Relaxed structures: HfSSe

One point defect at a time was put into HfSSe: Se-on-S antisite (site 3 of 4); Se vacancy (site 4 of 4); Hf interstitial. The perfect cell has 24 atoms. Its lattice was held, and the atoms relaxed.

HfSSe (Pm), relaxed in PBE+D3(BJ) (VASP):
{"group": "Pm", "cell": {"a": 6.325, "b": 3.659, "c": 11.885, "beta": 90.15}, "sites": [["Hf", "1a", 0.9974, 0, 0.9938], ["Hf", "1a", 0.9977, 0, 0.504], ["Hf", "1b", 0.5024, 0.5, 0.9955], ["Hf", "1b", 0.5025, 0.5, 0.5067], ["S", "1a", 0.3326, 0, 0.8764], ["S", "1a", 0.6673, 0, 0.1159], ["S", "1a", 0.6676, 0, 0.6245], ["S", "1b", 0.8331, 0.5, 0.8746], ["Se", "1a", 0.3333, 0, 0.37], ["Se", "1b", 0.1667, 0.5, 0.6395], ["Se", "1b", 0.167, 0.5, 0.1309], ["Se", "1b", 0.8325, 0.5, 0.3681]]}

A neutral Se-on-S antisite (site 3 of 4) in HfSSe (Pm), 24-atom cell, relaxed in PBE+D3(BJ) (VASP):
24
Lattice="-6.3248 3.6589 -0.0082 6.3248 3.6589 0.0082 -0.0161 -3.6589 -11.8849" pbc="T T T"
S 2.091 -1.829 -10.5
S 2.089 1.829 -10.502
Se -1.072 0.001 -10.325
Se 5.253 -0.001 -10.317
Se 1.052 -0.005 -7.523
Se -2.123 1.829 -7.506
Se 4.21 1.829 -7.509
Se 1.052 3.664 -7.523
Hf 3.148 0.014 -5.888
Hf 0.008 1.829 -5.908
Hf 3.148 3.645 -5.888
Hf -0.006 5.488 -5.92
S 2.096 1.829 -4.481
Se -1.059 0.002 -4.306
Se -4.226 1.829 -4.302
Se -1.059 3.657 -4.306
S -2.104 1.829 -1.464
S -5.275 3.661 -1.489
S 1.05 3.657 -1.481
S -2.106 5.488 -1.47
Hf 0.015 1.829 -0.066
Hf -3.179 3.66 -0.053
Hf 0.013 5.488 -0.068
Hf 3.146 3.658 -0.045

A neutral Se vacancy (site 4 of 4) in HfSSe (Pm), 24-atom cell, spin-polarized, relaxed in PBE+D3(BJ) (VASP):
23
Lattice="-6.3248 3.6589 -0.0082 6.3248 3.6589 0.0082 -0.0161 -3.6589 -11.8849" pbc="T T T"
S 2.085 -1.839 -10.515
S 2.085 1.839 -10.515
Se -1.089 0 -10.341
Se 5.242 0 -10.317
Se 1.046 0 -7.486
Se -2.102 1.818 -7.455
Se 1.066 3.659 -7.529
Se 4.222 1.841 -7.447
Hf 0.043 1.861 -5.91
Hf 3.111 3.659 -5.864
Hf 0.043 5.457 -5.91
Hf -3.176 3.659 -5.847
S -4.229 1.813 -4.44
S 2.096 1.845 -4.432
Se -1.028 3.659 -4.269
S -2.111 1.817 -1.489
S -5.294 3.659 -1.518
S 1.042 3.659 -1.493
S -2.111 5.5 -1.489
Hf 0.006 1.83 -0.077
Hf -3.188 3.659 -0.092
Hf 3.135 3.659 -0.05
Hf 0.006 5.488 -0.077

A neutral Hf interstitial in HfSSe (Pm), 24-atom cell, relaxed in PBE+D3(BJ) (VASP):
25
Lattice="-6.3248 3.6589 -0.0082 6.3248 3.6589 0.0082 -0.0161 -3.6589 -11.8849" pbc="T T T"
Hf -0.006 -1.829 -11.769
Hf -3.134 -0.041 -11.765
Hf 3.191 0.041 -11.757
Hf 0.048 1.829 -11.675
S 2.132 -1.829 -10.4
S 2.159 1.829 -10.298
Se -1.048 -0.017 -10.134
Se 5.277 0.017 -10.126
Se 1.013 -0.01 -7.479
Se 1.013 3.669 -7.479
Se -2.164 1.829 -7.378
Se 4.162 1.829 -7.437
Hf 0.029 1.829 -5.881
Hf -0.04 5.488 -5.862
Hf 3.065 0.044 -5.835
Hf 3.065 3.615 -5.835
S 2.052 1.829 -4.362
S -4.245 1.829 -4.345
Se -1.134 0.066 -4.197
Se -1.134 3.593 -4.197
Hf 0.063 5.488 -2.795
S 1.099 3.647 -1.373
S -5.226 3.67 -1.381
S -2.068 1.829 -1.347
S -2.058 5.488 -1.347
